Crystal record: B3AlP2Sb2 (P3m1)

This crystal was built from Ga3AlAs2Sb2 (P3m1; itself made from GaSb by substitution) by replacing As by P, then replacing Ga by B.

r2SCAN: meta-GGA DFT, gave the structure
HSE06: hybrid DFT, relaxed for itself
PBEsol: plane-wave DFT, relaxed for itself

Computing times, on virtual CPUs of a shared Intel Xeon server
Method | k-points | One run
r2SCAN | 9×9×2 | 39 s on 1 CPU
PBEsol | 9×9×2 | 35 s on 1 CPU
r2SCAN+SOC | 9×9×2 | 1.8 min on 1 CPU
HSE06 | 9×9×2 | 2 min on 2 CPUs
HISS | 9×9×2 | 2 min on 2 CPUs
One run is the wall time to compute the 8-atom cell from scratch, at fixed geometry with those k-points, plus any analysis of its bands, orbitals and charges, which differs between methods.

Spin-orbit coupling is left out of the properties listed below, though the crystal holds Sb. The formation energy's elemental references include orthorhombic P.

The crystal is trigonal (P3m1). Its primitive cell in POSCAR format:
B3AlP2Sb2
1.0
0 -3.1327 1.8086
0 3.1327 1.8086
-12.0845 0 0
Al B P Sb
1 3 2 2
Direct
0 0 0.2491
0.6667 0.3333 0.0072
0 0 0.7522
0.6667 0.3333 0.4963
0 0 0.4466
0.6667 0.3333 0.1711
0 0 0.9403
0.6667 0.3333 0.687

Property | Method and value
Band gap (eV) | r2SCAN gives 0.20, HSE06 gives 0.63, PBEsol gives 0.00
Formation energy (eV/atom) | r2SCAN gives 0.039, HSE06 gives 0.038, PBEsol gives 0.106
Volume per atom (Å³) | r2SCAN gives 17.12, HSE06 gives 16.94, PBEsol gives 16.86
Bulk modulus (GPa) | HSE06 gives 111, PBEsol gives 106

The hybrid HISS in a DFT program disagrees on the band gap, giving 0.89 eV.

At 0 K, r2SCAN finds no imaginary vibration at the zone centre. In r2SCAN it is unstable against its elements.